Relaxed structures: RuCo3Si8

In RuCo3Si8, one Co atom in 6 (site 2 of 2) was replaced by Ni or Au. All runs used one cell of 24 atoms, in which the atoms and the lattice relaxed.

Ni substituting for Co (site 2 of 2) in RuCo3Si8 (Fmmm), 1 in 6, relaxed in r2SCAN:
{"group": "Cmmm", "cell": {"a": 7.585, "b": 10.921, "c": 7.619}, "sites": [["Co", "2d", 0, 0, 0.5], ["Co", "8m", 0.25, 0.25, 0.2492], ["Ni", "2b", 0, 0.5, 0], ["Ru", "2a", 0, 0, 0], ["Ru", "2c", 0, 0.5, 0.5], ["Si", "8n", 0, 0.1286, 0.2587], ["Si", "8n", 0, 0.3692, 0.2449], ["Si", "8p", 0.244, 0.369, 0], ["Si", "8q", 0.2421, 0.1305, 0.5]]}

Ni substituting for Co (site 2 of 2) in RuCo3Si8 (Fmmm), 1 in 6, relaxed in PBEsol:
{"group": "Cmmm", "cell": {"a": 7.58, "b": 10.889, "c": 7.627}, "sites": [["Co", "2d", 0, 0, 0.5], ["Co", "8m", 0.25, 0.25, 0.2492], ["Ni", "2b", 0, 0.5, 0], ["Ru", "2a", 0, 0, 0], ["Ru", "2c", 0, 0.5, 0.5], ["Si", "8n", 0, 0.1282, 0.2586], ["Si", "8n", 0, 0.3697, 0.2449], ["Si", "8p", 0.2441, 0.3691, 0], ["Si", "8q", 0.2421, 0.1304, 0.5]]}

Au substituting for Co (site 2 of 2) in RuCo3Si8 (Fmmm), 1 in 6, relaxed in r2SCAN:
{"group": "Cmmm", "cell": {"a": 7.557, "b": 11.493, "c": 7.517}, "sites": [["Au", "2b", 0, 0.5, 0], ["Co", "2d", 0, 0, 0.5], ["Co", "8m", 0.25, 0.25, 0.2528], ["Ru", "2a", 0, 0, 0], ["Ru", "2c", 0, 0.5, 0.5], ["Si", "8n", 0, 0.1289, 0.2599], ["Si", "8n", 0, 0.3575, 0.2629], ["Si", "8p", 0.2394, 0.1404, 0], ["Si", "8q", 0.242, 0.1281, 0.5]]}

Au substituting for Co (site 2 of 2) in RuCo3Si8 (Fmmm), 1 in 6, relaxed in PBEsol:
{"group": "Cmmm", "cell": {"a": 7.565, "b": 11.46, "c": 7.516}, "sites": [["Au", "2b", 0, 0.5, 0], ["Co", "2d", 0, 0, 0.5], ["Co", "8m", 0.25, 0.25, 0.253], ["Ru", "2a", 0, 0, 0], ["Ru", "2c", 0, 0.5, 0.5], ["Si", "8n", 0, 0.1287, 0.2598], ["Si", "8n", 0, 0.3577, 0.2625], ["Si", "8p", 0.2396, 0.1398, 0], ["Si", "8q", 0.2418, 0.1278, 0.5]]}
